Relaxed structures from a DFT study of Mg on Si's site in Si3N4 (P63/m)

They can include metastable forms, forms that only their symmetry keeps from distorting, and reference structures, such as a clean host or a free molecule. Many lattices were held, and may come from another functional.

A supercell with the defect (1 Mg, 48 N and 35 Si atoms, charge -2), relaxed in r2SCAN:
84
Lattice="3.8027 -6.5864 5.8111 -7.6053 0 5.8111 -3.8027 -6.5864 -5.8111" pbc="T T T"
N -2.801 -8.74 -2.178
N -2.409 -4.587 -2.183
N -6.268 -6.425 -2.147
N -1.15 -11.021 -0.92
Si -3.581 -9.282 -0.721
N -5.175 -8.565 -0.72
N -8.992 -6.808 -0.744
N -1.46 -6.762 -0.734
Si -6.212 -5.437 -0.725
Si -1.593 -5.046 -0.737
N -4.791 -4.45 -0.67
N -1.381 -1.953 -0.734
Mg -0.281 -10.496 0.73
N -7.602 -8.776 0.711
N -2.784 -8.759 0.727
N 0.021 -8.58 0.741
Si -6.009 -8.107 0.732
Si -8.981 -7.722 0.728
Si -1.374 -7.709 0.731
N -6.197 -6.385 0.739
N -2.4 -4.583 0.736
Si -3.997 -3.917 0.743
N -3.804 -2.197 0.735
Si -2.218 -1.499 0.722
Si -2.451 -12.025 2.215
Si -5.423 -11.659 2.181
N -3.847 -10.989 2.161
Si -3.585 -9.282 2.177
N -5.176 -8.558 2.183
N -8.986 -6.805 2.199
N -1.476 -6.765 2.197
Si -6.215 -5.435 2.189
Si 1.4 -5.415 2.175
Si -9.182 -5.068 2.16
Si -1.583 -5.052 2.188
N -7.573 -4.389 2.22
N -4.802 -4.429 2.185
N 0.008 -4.376 2.184
Si -7.4 -2.677 2.181
Si 0.21 -2.658 2.181
N -1.379 -1.962 2.178
N -1.144 -11.036 2.377
N -6.234 -11.209 3.631
Si -7.838 -10.513 3.623
N -7.603 -8.785 3.628
N -2.801 -8.749 3.631
Si -6.015 -8.115 3.645
Si 1.561 -8.123 3.61
Si -8.983 -7.744 3.647
Si -1.389 -7.749 3.623
N -6.185 -6.381 3.642
N 1.323 -6.416 3.59
N -2.427 -4.601 3.637
Si -4.009 -3.912 3.623
N -6.584 -2.17 3.633
N -3.804 -2.209 3.61
Si -2.218 -1.532 3.641
Si -5.177 -1.159 3.627
Si -0.234 -10.532 3.651
N -0.021 -8.803 3.663
N -3.771 -10.977 5.045
Si 1.355 -5.438 5.043
Si -5.379 -11.658 5.099
Si -3.596 -9.266 5.08
N -5.162 -8.539 5.089
N -1.434 -6.801 5.084
Si -6.212 -5.412 5.083
Si -1.611 -5.076 5.089
N -7.599 -4.376 5.093
N -4.823 -4.381 5.06
N -0.041 -4.402 5.086
Si -7.4 -2.657 5.083
N -6.097 -11.258 6.535
N -2.782 -8.775 6.538
Si -6.025 -8.064 6.537
Si -1.387 -7.75 6.533
N 1.378 -6.374 6.534
N -6.107 -6.32 6.527
N -2.454 -4.633 6.531
Si -4.019 -3.903 6.518
N -6.592 -2.152 6.537
N -4.817 -4.386 7.949
N -5.161 -8.537 7.988
N -1.427 -6.801 7.982

A supercell with the defect (1 Mg, 120 N and 89 Si atoms, charge -2), relaxed in r2SCAN:
210
Lattice="0 -13.1728 0 -11.408 -6.5864 0 0 0 -14.5277" pbc="T T T"
N -9.902 -17.846 -13.801
N -6.582 -15.369 -13.801
N -3.805 -15.365 -13.801
N -11.381 -15.159 -13.801
Si -9.821 -14.646 -13.801
Si -5.194 -14.336 -13.801
N -2.427 -12.955 -13.801
N -9.9 -12.895 -13.801
N -6.272 -11.227 -13.801
Si -7.83 -10.482 -13.801
Mg -0.282 -10.491 -13.801
N -7.602 -8.774 -13.801
N -2.782 -8.759 -13.801
N -10.394 -8.74 -13.801
Si -6.006 -8.106 -13.801
Si -8.98 -7.72 -13.801
Si -1.371 -7.71 -13.801
N -6.186 -6.38 -13.801
N -2.413 -4.587 -13.801
Si -4.003 -3.909 -13.801
Si -2.218 -1.491 -13.801
Si -9.185 -18.242 -12.366
Si -5.423 -11.663 -12.352
Si -3.58 -9.282 -12.353
Si -7.4 -15.853 -12.345
N -8.959 -15.114 -12.347
N -5.238 -13.388 -12.348
Si -10.015 -11.994 -12.348
Si -2.45 -12.018 -12.312
N -8.632 -10.953 -12.332
N -3.853 -10.987 -12.349
Si -11.203 -9.243 -12.348
N -5.175 -8.562 -12.348
N -8.98 -6.807 -12.327
N -1.466 -6.763 -12.33
Si -6.215 -5.432 -12.345
Si -1.593 -5.052 -12.342
N -7.575 -4.392 -12.303
N -4.8 -4.428 -12.35
N 0 -4.375 -12.342
N -1.382 -1.956 -12.344
N -1.151 -11.019 -12.149
N -10.022 -17.786 -10.889
N -6.583 -15.354 -10.888
Si -9.827 -14.699 -10.909
Si -5.188 -14.332 -10.894
N -10 -12.961 -10.9
N -2.482 -13.007 -10.861
N -6.247 -11.218 -10.887
Si -7.815 -10.49 -10.885
Si -0.233 -10.523 -10.878
N -10.391 -8.756 -10.889
N -7.595 -8.782 -10.87
N -0.006 -8.786 -10.865
N -2.803 -8.746 -10.889
Si -6.003 -8.11 -10.897
Si -8.978 -7.743 -10.889
Si -1.385 -7.746 -10.904
N -6.178 -6.387 -10.891
N -2.42 -4.594 -10.883
Si -4.014 -3.922 -10.894
N -3.817 -2.212 -10.892
Si -2.231 -1.528 -10.888
Si -9.198 -18.238 -9.45
Si -7.398 -15.851 -9.445
N -8.977 -15.137 -9.445
N -5.225 -13.383 -9.438
Si -10.028 -12.022 -9.446
Si -2.416 -12.024 -9.441
Si -5.391 -11.657 -9.445
N -8.629 -10.996 -9.435
N -3.802 -10.979 -9.436
N -1.008 -11.02 -9.39
Si -11.201 -9.261 -9.443
Si -3.59 -9.264 -9.445
N -5.179 -8.567 -9.436
N -9.008 -6.795 -9.434
N -1.412 -6.793 -9.439
Si -6.224 -5.437 -9.442
Si -1.59 -5.071 -9.441
N -7.6 -4.396 -9.426
N -4.817 -4.423 -9.438
N 0.001 -4.392 -9.435
N -1.379 -1.977 -9.438
N -10.017 -17.787 -7.982
N -11.404 -15.373 -7.977
N -6.587 -15.354 -7.988
Si -9.815 -14.697 -7.994
Si -5.188 -14.332 -7.991
N -9.999 -12.97 -7.99
N -2.405 -12.975 -7.981
N -6.23 -11.207 -7.988
Si -7.815 -10.504 -7.988
Si -0.2 -10.508 -7.977
N -10.392 -8.762 -7.988
N -7.607 -8.788 -7.981
N -2.785 -8.76 -7.988
Si -6.014 -8.114 -7.99
Si -8.986 -7.744 -7.989
Si -1.377 -7.747 -7.992
N -6.191 -6.389 -7.988
N -2.426 -4.619 -7.987
Si -4.011 -3.917 -7.99
N -3.806 -2.201 -7.988
Si -2.215 -1.52 -7.989
Si -9.186 -18.242 -6.537
Si -7.394 -15.852 -6.537
N -8.975 -15.141 -6.537
N -5.218 -13.383 -6.537
Si -10.028 -12.024 -6.537
Si -2.416 -12.022 -6.537
Si -5.391 -11.657 -6.537
N -8.624 -11.005 -6.537
N -3.8 -10.98 -6.538
N -1.012 -11.007 -6.537
Si -11.201 -9.263 -6.537
Si -3.59 -9.264 -6.537
N -5.178 -8.564 -6.537
N -9.01 -6.796 -6.537
N -1.408 -6.796 -6.537
Si -6.219 -5.438 -6.537
Si -1.591 -5.074 -6.537
N -7.594 -4.396 -6.538
N -4.816 -4.42 -6.537
N 0.001 -4.394 -6.538
N -1.378 -1.976 -6.537
N -10.017 -17.787 -5.092
N -11.404 -15.373 -5.097
N -6.587 -15.355 -5.086
Si -9.815 -14.697 -5.081
Si -5.188 -14.332 -5.084
N -9.999 -12.97 -5.084
N -2.405 -12.975 -5.093
N -6.23 -11.207 -5.086
Si -7.815 -10.504 -5.086
Si -0.2 -10.508 -5.097
N -10.392 -8.762 -5.087
N -7.607 -8.788 -5.092
N -2.785 -8.76 -5.087
Si -6.014 -8.114 -5.084
Si -8.986 -7.744 -5.085
Si -1.378 -7.747 -5.082
N -6.191 -6.389 -5.087
N -2.426 -4.619 -5.088
Si -4.011 -3.917 -5.084
N -3.806 -2.201 -5.086
Si -2.215 -1.52 -5.085
N -1.008 -11.02 -3.684
Si -9.198 -18.238 -3.625
Si -7.398 -15.851 -3.629
N -8.977 -15.137 -3.63
N -5.225 -13.383 -3.637
Si -10.028 -12.022 -3.628
Si -2.416 -12.024 -3.633
Si -5.391 -11.657 -3.63
N -8.629 -10.996 -3.639
N -3.802 -10.979 -3.639
Si -11.201 -9.261 -3.632
Si -3.59 -9.264 -3.63
N -5.179 -8.567 -3.638
N -9.008 -6.795 -3.641
N -1.412 -6.793 -3.635
Si -6.224 -5.437 -3.632
Si -1.59 -5.071 -3.633
N -7.6 -4.396 -3.649
N -4.817 -4.423 -3.636
N 0.001 -4.392 -3.64
N -1.379 -1.977 -3.637
N -10.022 -17.786 -2.186
N -6.583 -15.354 -2.187
Si -9.827 -14.699 -2.165
Si -5.188 -14.332 -2.18
N -10.001 -12.961 -2.174
N -2.482 -13.006 -2.214
N -6.247 -11.218 -2.187
Si -7.815 -10.49 -2.189
Si -0.233 -10.523 -2.196
N -10.391 -8.756 -2.186
N -7.595 -8.782 -2.204
N -0.006 -8.786 -2.209
N -2.803 -8.746 -2.186
Si -6.003 -8.11 -2.178
Si -8.978 -7.743 -2.185
Si -1.385 -7.746 -2.17
N -6.178 -6.387 -2.184
N -2.42 -4.594 -2.192
Si -4.014 -3.922 -2.18
N -3.817 -2.212 -2.183
Si -2.231 -1.528 -2.186
N -1.151 -11.019 -0.925
Si -2.45 -12.018 -0.762
N -7.575 -4.392 -0.772
Si -9.185 -18.242 -0.709
Si -7.4 -15.853 -0.729
N -8.959 -15.114 -0.728
N -5.238 -13.388 -0.727
Si -10.015 -11.994 -0.726
Si -5.423 -11.663 -0.722
N -8.632 -10.953 -0.742
N -3.853 -10.987 -0.725
Si -3.58 -9.282 -0.722
Si -11.203 -9.243 -0.726
N -5.175 -8.562 -0.726
N -8.98 -6.807 -0.748
N -1.466 -6.763 -0.744
Si -6.215 -5.432 -0.729
Si -1.593 -5.052 -0.732
N -4.8 -4.428 -0.725
N 0 -4.375 -0.732
N -1.382 -1.956 -0.731

A supercell with the defect (1 Mg, 48 N and 35 Si atoms, charge -2), relaxed in HSE06:
84
Lattice="3.7991 -6.5802 5.8041 -7.5982 0 5.8041 -3.7991 -6.5802 -5.8041" pbc="T T T"
N -2.797 -8.734 -2.176
N -2.408 -4.586 -2.181
N -6.264 -6.426 -2.145
N -1.154 -11.015 -0.921
Si -3.574 -9.278 -0.72
N -5.168 -8.562 -0.719
N -8.983 -6.804 -0.743
N -1.459 -6.758 -0.733
Si -6.207 -5.438 -0.725
Si -1.592 -5.043 -0.736
N -4.788 -4.451 -0.668
N -1.378 -1.956 -0.733
Mg -0.284 -10.488 0.73
N -7.595 -8.772 0.71
N -2.78 -8.754 0.727
N 0.021 -8.573 0.741
Si -6.003 -8.105 0.732
Si -8.97 -7.717 0.728
Si -1.372 -7.703 0.73
N -6.191 -6.384 0.738
N -2.399 -4.581 0.735
Si -3.995 -3.917 0.743
N -3.801 -2.199 0.735
Si -2.215 -1.503 0.721
Si -2.453 -12.02 2.213
Si -5.42 -11.65 2.179
N -3.844 -10.983 2.158
Si -3.579 -9.279 2.175
N -5.17 -8.555 2.181
N -8.976 -6.801 2.197
N -1.474 -6.76 2.195
Si -6.211 -5.436 2.186
Si 1.397 -5.415 2.174
Si -9.173 -5.066 2.158
Si -1.582 -5.049 2.186
N -7.565 -4.389 2.218
N -4.799 -4.43 2.182
N 0.008 -4.375 2.182
Si -7.391 -2.679 2.179
Si 0.213 -2.66 2.179
N -1.376 -1.965 2.175
N -1.148 -11.03 2.377
N -6.23 -11.202 3.627
Si -7.834 -10.506 3.618
Si -0.237 -10.526 3.648
N -7.596 -8.781 3.623
N -2.797 -8.744 3.627
Si -6.009 -8.113 3.64
Si 1.56 -8.123 3.606
Si -8.972 -7.739 3.644
Si -1.386 -7.744 3.619
N -6.18 -6.381 3.638
N 1.32 -6.416 3.585
N -2.426 -4.6 3.633
Si -4.007 -3.912 3.619
N -6.577 -2.171 3.629
N -3.801 -2.212 3.606
Si -2.215 -1.538 3.637
Si -5.17 -1.16 3.622
N -0.021 -8.799 3.659
N -3.767 -10.971 5.038
Si 1.35 -5.439 5.036
Si -5.374 -11.649 5.093
Si -3.591 -9.261 5.074
N -5.156 -8.535 5.083
N -1.432 -6.797 5.078
Si -6.208 -5.412 5.077
Si -1.61 -5.073 5.083
N -7.592 -4.375 5.088
N -4.82 -4.381 5.054
N -0.042 -4.402 5.08
Si -7.391 -2.659 5.077
N -6.092 -11.251 6.527
N -2.777 -8.77 6.53
Si -6.017 -8.061 6.53
Si -1.384 -7.745 6.526
N 1.376 -6.374 6.526
N -6.101 -6.318 6.52
N -2.454 -4.632 6.523
Si -4.018 -3.902 6.509
N -6.584 -2.154 6.529
N -4.814 -4.387 7.939
N -5.155 -8.533 7.979
N -1.425 -6.797 7.973

A supercell with the defect (1 Mg, 48 N and 35 Si atoms, charge -2), relaxed in PBEsol:
84
Lattice="3.8129 -6.6042 5.8211 -7.6259 0 5.8211 -3.8129 -6.6042 -5.8211" pbc="T T T"
N -2.799 -8.762 -2.182
N -6.292 -6.46 -2.151
N -2.422 -4.592 -2.187
N -1.171 -11.051 -0.922
Si -3.575 -9.316 -0.723
N -5.179 -8.602 -0.721
N -9.013 -6.818 -0.745
N -1.461 -6.773 -0.734
Si -6.236 -5.466 -0.728
Si -1.601 -5.051 -0.737
N -4.812 -4.472 -0.669
N -1.376 -1.97 -0.736
Mg -0.3 -10.526 0.732
N -7.623 -8.803 0.711
N -2.781 -8.784 0.729
N 0.022 -8.61 0.745
Si -6.02 -8.145 0.734
Si -8.996 -7.736 0.73
Si -1.372 -7.724 0.733
N -6.218 -6.417 0.74
N -2.412 -4.589 0.738
Si -4.019 -3.93 0.746
N -3.814 -2.208 0.737
Si -2.219 -1.519 0.723
Si -2.47 -12.073 2.219
Si -5.446 -11.683 2.184
N -3.86 -11.025 2.162
Si -3.581 -9.316 2.181
N -5.181 -8.595 2.188
N -9.005 -6.815 2.204
N -1.478 -6.776 2.2
Si -6.241 -5.464 2.192
Si 1.398 -5.442 2.181
Si -9.211 -5.073 2.165
Si -1.59 -5.057 2.193
N -7.593 -4.406 2.226
N -4.826 -4.45 2.188
N 0.01 -4.391 2.19
Si -7.406 -2.69 2.186
Si 0.225 -2.671 2.185
N -1.375 -1.98 2.181
N -1.164 -11.069 2.382
N -6.259 -11.234 3.638
Si -7.872 -10.541 3.628
N -7.623 -8.812 3.634
N -2.798 -8.773 3.638
Si 1.57 -8.164 3.616
Si -1.383 -7.764 3.629
N 1.319 -6.45 3.596
N -6.206 -6.414 3.648
N -2.441 -4.608 3.644
Si -4.033 -3.925 3.629
N -6.589 -2.178 3.639
N -3.814 -2.22 3.615
Si -2.218 -1.555 3.648
Si -5.181 -1.156 3.633
Si -0.247 -10.564 3.659
N -0.021 -8.833 3.672
Si -6.026 -8.153 3.651
Si -8.998 -7.758 3.655
Si -5.398 -11.68 5.107
N -3.781 -11.011 5.051
Si -3.593 -9.297 5.089
N -5.168 -8.573 5.099
N -1.435 -6.813 5.093
Si 1.347 -5.469 5.051
Si -6.237 -5.44 5.092
Si -1.622 -5.083 5.098
N -7.619 -4.391 5.104
N -4.849 -4.397 5.068
N -0.043 -4.419 5.096
Si -7.407 -2.67 5.092
N -6.125 -11.277 6.546
N -2.777 -8.803 6.549
Si -6.034 -8.1 6.549
Si -1.382 -7.766 6.545
N 1.377 -6.407 6.545
N -6.122 -6.35 6.54
N -2.472 -4.643 6.542
Si -4.044 -3.913 6.527
N -6.598 -2.158 6.548
N -5.165 -8.57 8.002
N -1.428 -6.813 7.996
N -4.841 -4.401 7.963
